Relaxed structures: Cd2Bi

The crystal structure of Cd2Bi was changed from P6/mmm to P-6m2, P63/mmc or Fmmm. The composition was held, and the atoms and the lattice relaxed within each structure's symmetry.

Cd2Bi (P6/mmm), unstable to distortion according to a learned potential, relaxed in PBE (GPAW):
{"group": "P6/mmm", "cell": {"a": 4.995, "c": 3.741}, "sites": [["Bi", "1a", 0, 0, 0], ["Cd", "2d", "1/3", "2/3", 0.5]]}
